Computed properties of In5AlP5Sb (P3m1)

The starting structure is that of InP (F-43m), with 1/6 of the In replaced by Al and 1/6 of the P replaced by Sb in one ordered arrangement.

Method
VASP relaxed the cell in r2SCAN, with PBE PAW potentials (Al, P, In_d, Sb), a 450 eV cutoff, Gaussian smearing of 0.02 eV. A copy was also relaxed with PBEsol (VASP).

Computing times, on virtual CPUs of a shared Intel Xeon server
Method | k-points | One run
r2SCAN (VASP) | 7×7×1 | not given
r2SCAN (GPAW) | 7×7×1 | 75 s on 8 CPUs
PBEsol (VASP) | 7×7×1 | not given
TPSSh (VASP) | 4×4×1 | not given
One run is the wall time to compute the 12-atom cell from scratch, at fixed geometry with those k-points, plus any analysis of its bands, orbitals and charges, which differs between methods.

The formation energy's elemental references include orthorhombic P. The hardness isn't simulated, but is estimated as 0.151 times the shear modulus, by Teter's empirical rule. In tests on known covalent crystals, that was typically within 20% of the measured hardness, and at times 50% off. It leaves out the hardening of real samples by alloying, dopants and other defects.

Properties
Property | r2SCAN | PBEsol
Formation energy (eV/atom) | −0.349 | −0.189
Volume per atom (Å³) | 26.24 | 25.92
Bulk modulus (GPa) | n/a | 63
Vickers hardness estimate (GPa) | n/a | 4.4

It has no band gap in r2SCAN. VdW-DF2 in the program VASP disagrees on the volume per atom, giving 28.98 Å³.

Stability
At 0 K, the machine-learned potential PET-OMat-S finds no imaginary vibration in a supercell of 48 atoms.

Structure
data_In5AlP5Sb
_symmetry_space_group_name_H-M 'P3m1'
_symmetry_Int_Tables_number 156
_cell_length_a 4.193
_cell_length_b 4.193
_cell_length_c 20.689
_cell_angle_alpha 90
_cell_angle_beta 90
_cell_angle_gamma 120
loop_
_atom_site_label
_atom_site_fract_x
_atom_site_fract_y
_atom_site_fract_z
Al1 0 0 0.5036
P1 0.3333 0.6667 0.3061
P2 0.6667 0.3333 0.4718
P3 0 0 0.6175
P4 0.3333 0.6667 0.7818
P5 0.6667 0.3333 0.9464
In1 0 0 0.9872
In2 0.3333 0.6667 0.1837
In3 0.6667 0.3333 0.3474
In4 0.3333 0.6667 0.6583
In5 0.6667 0.3333 0.8226
Sb1 0 0 0.1236